Relaxed structures: FeCoO2

Biaxial strain was applied to FeCoO2 in the (001) plane. Positive strain is tensile. The atoms and the rest of the lattice relaxed, so that the only stress is the imposed one.

FeCoO2 (P4/mmm), -1.5% biaxial strain in the (001) plane, spin-polarized, not the ground state, relaxed in PBEsol (VASP):
{"group": "P4/mmm", "cell": {"a": 2.945, "c": 4.261}, "sites": [["Co", "1a", 0, 0, 0], ["Fe", "1d", 0.5, 0.5, 0.5], ["O", "1b", 0, 0, 0.5], ["O", "1c", 0.5, 0.5, 0]]}

FeCoO2 (P4/mmm), -0.75% biaxial strain in the (001) plane, spin-polarized, not the ground state, relaxed in PBEsol (VASP):
{"group": "P4/mmm", "cell": {"a": 2.967, "c": 4.223}, "sites": [["Co", "1a", 0, 0, 0], ["Fe", "1d", 0.5, 0.5, 0.5], ["O", "1b", 0, 0, 0.5], ["O", "1c", 0.5, 0.5, 0]]}

FeCoO2 (P4/mmm), +0.75% biaxial strain in the (001) plane, spin-polarized, not the ground state, relaxed in PBEsol (VASP):
{"group": "P4/mmm", "cell": {"a": 3.012, "c": 4.156}, "sites": [["Co", "1a", 0, 0, 0], ["Fe", "1d", 0.5, 0.5, 0.5], ["O", "1b", 0, 0, 0.5], ["O", "1c", 0.5, 0.5, 0]]}

FeCoO2 (P4/mmm), +1.5% biaxial strain in the (001) plane, spin-polarized, not the ground state, relaxed in PBEsol (VASP):
{"group": "P4/mmm", "cell": {"a": 3.034, "c": 4.127}, "sites": [["Co", "1a", 0, 0, 0], ["Fe", "1d", 0.5, 0.5, 0.5], ["O", "1b", 0, 0, 0.5], ["O", "1c", 0.5, 0.5, 0]]}

FeCoO2 (P4/mmm), +1.5% biaxial strain in the (001) plane, other dimensions held, spin-polarized, not the ground state, relaxed in PBEsol (VASP):
{"group": "P4/mmm", "cell": {"a": 3.034, "c": 4.188}, "sites": [["Co", "1a", 0, 0, 0], ["Fe", "1d", 0.5, 0.5, 0.5], ["O", "1b", 0, 0, 0.5], ["O", "1c", 0.5, 0.5, 0]]}
